Crystal record: Fe3CoPt2 (P4/mmm)

Fe3CoPt2 was modelled from Fe3CoNi2 (P4/mmm; itself made from NiFe by substitution) by replacing Ni by Pt.

Method
PBEsol: plane-wave DFT (our DFT code), gave the structure
HISS: hybrid DFT (our DFT code), relaxed for itself
MACE-MPA-0: machine-learned potential, relaxed for itself

Computing times, on virtual CPUs of a shared Intel Xeon server
Method | k-points | One run
PBEsol (our DFT code) | 15×15×4 | 77 s on 1 CPU
MGGAC (VASP) | 15×15×4 | not given
r2SCAN (our DFT code) | 15×15×4 | 98 s on 1 CPU
HISS (our DFT code) | 12×12×3 | 61 s on 8 CPUs
MACE-MPA-0 | n/a | under 1 s on 1 CPU
PBEsol+DMFT (w2dynamics) | 18×18×4 | not given
One run is the wall time to compute the 6-atom cell from scratch, at fixed geometry with those k-points, plus any analysis of its bands, orbitals and charges, which differs between methods. DMFT's k-points and times are for primitive cells, which can have fewer atoms, and one run covers its bands and all the iterations of its loop.

HISS tends to make a metal's bands too wide and its moments too large, so a GGA is often nearer to measurement. HISS is a doubly range-separated hybrid on PBE, with exact exchange only at middle range. Bulk Fe3CoPt2 was computed with parallel spins. At its relaxed geometry under PBEsol, the lower of two antiparallel starts ends within 15 meV per magnetic atom, so the true order is left open.

Structure
The crystal is tetragonal (P4/mmm). Its primitive cell in extended XYZ format, in Å:
6
Lattice="2.7013 0 0 0 2.7013 0 0 0 10.379" pbc="T T T"
Fe 0 0 8.882
Fe 0 0 1.497
Fe 0 0 5.19
Co 1.351 1.351 0
Pt 1.351 1.351 3.341
Pt 1.351 1.351 7.038

Properties
Property | Method and value
Formation energy (eV/atom) | PBEsol gives −0.113, MACE-MPA-0 gives −0.139
Spin moment per atom (μB) | PBEsol gives 1.81, HISS gives 2.17
Volume per atom (Å³) | PBEsol gives 12.62, HISS gives 13.71, MACE-MPA-0 gives 13.33
Bulk modulus (GPa) | PBEsol gives 223, MACE-MPA-0 gives 202

It has no band gap in PBEsol, and the states at the Fermi level are mainly Fe d. It has none in HISS either. r2SCAN in our DFT code disagrees on the formation energy, giving −0.274 eV/atom. The hybrid HSE06 in our DFT code has no result, as it relaxes the parent to another structure. The force field EAM has no result, as it relaxes the crystal to another structure. Dynamical mean-field theory (PBEsol+DMFT in w2dynamics; U = 7.3 eV and J = 0.88 eV on Co d; U = 6.6 eV and J = 0.82 eV on Fe d) describes the paramagnet at 600 K. Such results depend on U and J. The paramagnet is a bad metal, in which d electrons of Fe scatter too strongly to form quasiparticles, so it has no mass enhancement. It has unscreened d moments of up to 2.6 μB.

Stability
At 0 K, PBEsol finds no imaginary vibration at the zone centre.